Relaxed structures: B4NP2As

Hydrostatic pressure was applied to B4NP2As. The atoms and the lattice relaxed at each pressure.

B4NP2As (Pmm2), unstable to distortion according to a learned potential, relaxed in r2SCAN+D3(BJ) (VASP):
{"group": "Pmm2", "cell": {"a": 3.089, "b": 7.12, "c": 5.377}, "sites": [["As", "1d", 0.5, 0.5, 0.1658], ["B", "1a", 0, 0, 0.0452], ["B", "1b", 0, 0.5, 0.9871], ["B", "1c", 0.5, 0, 0.4649], ["B", "1d", 0.5, 0.5, 0.5071], ["N", "1a", 0, 0, 0.3274], ["P", "1b", 0, 0.5, 0.6634], ["P", "1c", 0.5, 0, 0.8391]]}

B4NP2As (Pmm2), unstable to distortion according to a learned potential, relaxed in rev-vdW-DF2 (VASP):
{"group": "Pmm2", "cell": {"a": 3.107, "b": 6.961, "c": 5.409}, "sites": [["As", "1d", 0.5, 0.5, 0.1649], ["B", "1a", 0, 0, 0.0468], ["B", "1b", 0, 0.5, 0.9855], ["B", "1c", 0.5, 0, 0.4656], ["B", "1d", 0.5, 0.5, 0.5066], ["N", "1a", 0, 0, 0.3281], ["P", "1b", 0, 0.5, 0.6623], ["P", "1c", 0.5, 0, 0.8403]]}

B4NP2As (Pmm2), unstable to distortion according to a learned potential, relaxed in LDA (Quantum ESPRESSO):
{"group": "Pmm2", "cell": {"a": 3.073, "b": 6.8, "c": 5.366}, "sites": [["As", "1d", 0.5, 0.5, 0.1619], ["B", "1a", 0, 0, 0.0506], ["B", "1b", 0, 0.5, 0.9826], ["B", "1c", 0.5, 0, 0.4671], ["B", "1d", 0.5, 0.5, 0.5032], ["N", "1a", 0, 0, 0.3321], ["P", "1b", 0, 0.5, 0.6595], ["P", "1c", 0.5, 0, 0.8431]]}

B4NP2As (Pmm2), unstable to distortion according to a learned potential, relaxed in vdW-DF3-opt2 (Quantum ESPRESSO):
{"group": "Pmm2", "cell": {"a": 3.108, "b": 6.951, "c": 5.412}, "sites": [["As", "1d", 0.5, 0.5, 0.1654], ["B", "1a", 0, 0, 0.0462], ["B", "1b", 0, 0.5, 0.986], ["B", "1c", 0.5, 0, 0.465], ["B", "1d", 0.5, 0.5, 0.5072], ["N", "1a", 0, 0, 0.3275], ["P", "1b", 0, 0.5, 0.6629], ["P", "1c", 0.5, 0, 0.8398]]}

B4NP2As (Pmm2), unstable to distortion according to a learned potential, relaxed in HSE06+D3(BJ) (VASP):
{"group": "Pmm2", "cell": {"a": 3.07, "b": 6.795, "c": 5.355}, "sites": [["As", "1d", 0.5, 0.5, 0.1626], ["B", "1a", 0, 0, 0.0494], ["B", "1b", 0, 0.5, 0.9839], ["B", "1c", 0.5, 0, 0.4671], ["B", "1d", 0.5, 0.5, 0.5038], ["N", "1a", 0, 0, 0.3311], ["P", "1b", 0, 0.5, 0.6602], ["P", "1c", 0.5, 0, 0.8419]]}

B4NP2As (Pmm2), at 1 GPa, relaxed in r2SCAN+D3(BJ) (VASP):
{"group": "Pmm2", "cell": {"a": 3.084, "b": 6.908, "c": 5.368}, "sites": [["As", "1d", 0.5, 0.5, 0.1668], ["B", "1a", 0, 0, 0.0442], ["B", "1b", 0, 0.5, 0.988], ["B", "1c", 0.5, 0, 0.4639], ["B", "1d", 0.5, 0.5, 0.5081], ["N", "1a", 0, 0, 0.3266], ["P", "1b", 0, 0.5, 0.6644], ["P", "1c", 0.5, 0, 0.838]]}

B4NP2As (Pmm2), at 1 GPa, relaxed in rev-vdW-DF2 (VASP):
{"group": "Pmm2", "cell": {"a": 3.1, "b": 6.722, "c": 5.403}, "sites": [["As", "1d", 0.5, 0.5, 0.1619], ["B", "1a", 0, 0, 0.0499], ["B", "1b", 0, 0.5, 0.9824], ["B", "1c", 0.5, 0, 0.4682], ["B", "1d", 0.5, 0.5, 0.5037], ["N", "1a", 0, 0, 0.3312], ["P", "1b", 0, 0.5, 0.6594], ["P", "1c", 0.5, 0, 0.8433]]}

B4NP2As (Pmm2), at 1 GPa, relaxed in LDA (Quantum ESPRESSO):
{"group": "Pmm2", "cell": {"a": 3.068, "b": 6.603, "c": 5.359}, "sites": [["As", "1d", 0.5, 0.5, 0.1607], ["B", "1a", 0, 0, 0.0519], ["B", "1b", 0, 0.5, 0.9813], ["B", "1c", 0.5, 0, 0.4682], ["B", "1d", 0.5, 0.5, 0.5021], ["N", "1a", 0, 0, 0.3334], ["P", "1b", 0, 0.5, 0.6583], ["P", "1c", 0.5, 0, 0.8441]]}

B4NP2As (Pmm2), at 1 GPa, relaxed in vdW-DF3-opt2 (Quantum ESPRESSO):
{"group": "Pmm2", "cell": {"a": 3.102, "b": 6.712, "c": 5.406}, "sites": [["As", "1d", 0.5, 0.5, 0.1622], ["B", "1a", 0, 0, 0.0495], ["B", "1b", 0, 0.5, 0.9827], ["B", "1c", 0.5, 0, 0.4679], ["B", "1d", 0.5, 0.5, 0.5041], ["N", "1a", 0, 0, 0.3309], ["P", "1b", 0, 0.5, 0.6597], ["P", "1c", 0.5, 0, 0.843]]}

B4NP2As (Pmm2), at 1 GPa, relaxed in HSE06+D3(BJ) (VASP):
{"group": "Pmm2", "cell": {"a": 3.064, "b": 6.606, "c": 5.348}, "sites": [["As", "1d", 0.5, 0.5, 0.1616], ["B", "1a", 0, 0, 0.0503], ["B", "1b", 0, 0.5, 0.9829], ["B", "1c", 0.5, 0, 0.4678], ["B", "1d", 0.5, 0.5, 0.503], ["N", "1a", 0, 0, 0.3322], ["P", "1b", 0, 0.5, 0.6593], ["P", "1c", 0.5, 0, 0.8428]]}

B4NP2As (Pmm2), at 2 GPa, relaxed in r2SCAN+D3(BJ) (VASP):
{"group": "Pmm2", "cell": {"a": 3.077, "b": 6.715, "c": 5.362}, "sites": [["As", "1d", 0.5, 0.5, 0.1639], ["B", "1a", 0, 0, 0.0471], ["B", "1b", 0, 0.5, 0.9851], ["B", "1c", 0.5, 0, 0.4665], ["B", "1d", 0.5, 0.5, 0.5053], ["N", "1a", 0, 0, 0.3296], ["P", "1b", 0, 0.5, 0.6616], ["P", "1c", 0.5, 0, 0.8409]]}

B4NP2As (Pmm2), at 2 GPa, relaxed in rev-vdW-DF2 (VASP):
{"group": "Pmm2", "cell": {"a": 3.095, "b": 6.573, "c": 5.395}, "sites": [["As", "1d", 0.5, 0.5, 0.1611], ["B", "1a", 0, 0, 0.0507], ["B", "1b", 0, 0.5, 0.9816], ["B", "1c", 0.5, 0, 0.4689], ["B", "1d", 0.5, 0.5, 0.503], ["N", "1a", 0, 0, 0.3321], ["P", "1b", 0, 0.5, 0.6586], ["P", "1c", 0.5, 0, 0.844]]}

B4NP2As (Pmm2), at 2 GPa, relaxed in LDA (Quantum ESPRESSO):
{"group": "Pmm2", "cell": {"a": 3.063, "b": 6.46, "c": 5.352}, "sites": [["As", "1d", 0.5, 0.5, 0.1608], ["B", "1a", 0, 0, 0.0518], ["B", "1b", 0, 0.5, 0.9813], ["B", "1c", 0.5, 0, 0.4681], ["B", "1d", 0.5, 0.5, 0.5022], ["N", "1a", 0, 0, 0.3334], ["P", "1b", 0, 0.5, 0.6584], ["P", "1c", 0.5, 0, 0.844]]}

B4NP2As (Pmm2), at 2 GPa, relaxed in vdW-DF3-opt2 (Quantum ESPRESSO):
{"group": "Pmm2", "cell": {"a": 3.097, "b": 6.567, "c": 5.398}, "sites": [["As", "1d", 0.5, 0.5, 0.1615], ["B", "1a", 0, 0, 0.0503], ["B", "1b", 0, 0.5, 0.9819], ["B", "1c", 0.5, 0, 0.4685], ["B", "1d", 0.5, 0.5, 0.5034], ["N", "1a", 0, 0, 0.3317], ["P", "1b", 0, 0.5, 0.659], ["P", "1c", 0.5, 0, 0.8436]]}

B4NP2As (Pmm2), at 2 GPa, relaxed in HSE06+D3(BJ) (VASP):
{"group": "Pmm2", "cell": {"a": 3.058, "b": 6.501, "c": 5.342}, "sites": [["As", "1d", 0.5, 0.5, 0.1603], ["B", "1a", 0, 0, 0.0517], ["B", "1b", 0, 0.5, 0.9814], ["B", "1c", 0.5, 0, 0.4694], ["B", "1d", 0.5, 0.5, 0.5014], ["N", "1a", 0, 0, 0.3339], ["P", "1b", 0, 0.5, 0.6577], ["P", "1c", 0.5, 0, 0.8441]]}

B4NP2As (Pmm2), at 3 GPa, relaxed in r2SCAN+D3(BJ) (VASP):
{"group": "Pmm2", "cell": {"a": 3.072, "b": 6.586, "c": 5.355}, "sites": [["As", "1d", 0.5, 0.5, 0.1632], ["B", "1a", 0, 0, 0.0479], ["B", "1b", 0, 0.5, 0.9842], ["B", "1c", 0.5, 0, 0.4672], ["B", "1d", 0.5, 0.5, 0.5046], ["N", "1a", 0, 0, 0.3305], ["P", "1b", 0, 0.5, 0.6608], ["P", "1c", 0.5, 0, 0.8416]]}

B4NP2As (Pmm2), at 3 GPa, relaxed in rev-vdW-DF2 (VASP):
{"group": "Pmm2", "cell": {"a": 3.09, "b": 6.455, "c": 5.387}, "sites": [["As", "1d", 0.5, 0.5, 0.1612], ["B", "1a", 0, 0, 0.0507], ["B", "1b", 0, 0.5, 0.9816], ["B", "1c", 0.5, 0, 0.4688], ["B", "1d", 0.5, 0.5, 0.503], ["N", "1a", 0, 0, 0.3322], ["P", "1b", 0, 0.5, 0.6586], ["P", "1c", 0.5, 0, 0.8438]]}

B4NP2As (Pmm2), at 3 GPa, relaxed in LDA (Quantum ESPRESSO):
{"group": "Pmm2", "cell": {"a": 3.059, "b": 6.345, "c": 5.345}, "sites": [["As", "1d", 0.5, 0.5, 0.1613], ["B", "1a", 0, 0, 0.0514], ["B", "1b", 0, 0.5, 0.9817], ["B", "1c", 0.5, 0, 0.4676], ["B", "1d", 0.5, 0.5, 0.5026], ["N", "1a", 0, 0, 0.3332], ["P", "1b", 0, 0.5, 0.6588], ["P", "1c", 0.5, 0, 0.8435]]}

B4NP2As (Pmm2), at 3 GPa, relaxed in vdW-DF3-opt2 (Quantum ESPRESSO):
{"group": "Pmm2", "cell": {"a": 3.092, "b": 6.45, "c": 5.39}, "sites": [["As", "1d", 0.5, 0.5, 0.1616], ["B", "1a", 0, 0, 0.0502], ["B", "1b", 0, 0.5, 0.982], ["B", "1c", 0.5, 0, 0.4684], ["B", "1d", 0.5, 0.5, 0.5035], ["N", "1a", 0, 0, 0.3318], ["P", "1b", 0, 0.5, 0.659], ["P", "1c", 0.5, 0, 0.8434]]}

B4NP2As (Pmm2), at 3 GPa, relaxed in HSE06+D3(BJ) (VASP):
{"group": "Pmm2", "cell": {"a": 3.054, "b": 6.353, "c": 5.334}, "sites": [["As", "1d", 0.5, 0.5, 0.162], ["B", "1a", 0, 0, 0.0501], ["B", "1b", 0, 0.5, 0.9831], ["B", "1c", 0.5, 0, 0.4673], ["B", "1d", 0.5, 0.5, 0.5033], ["N", "1a", 0, 0, 0.3322], ["P", "1b", 0, 0.5, 0.6597], ["P", "1c", 0.5, 0, 0.8423]]}
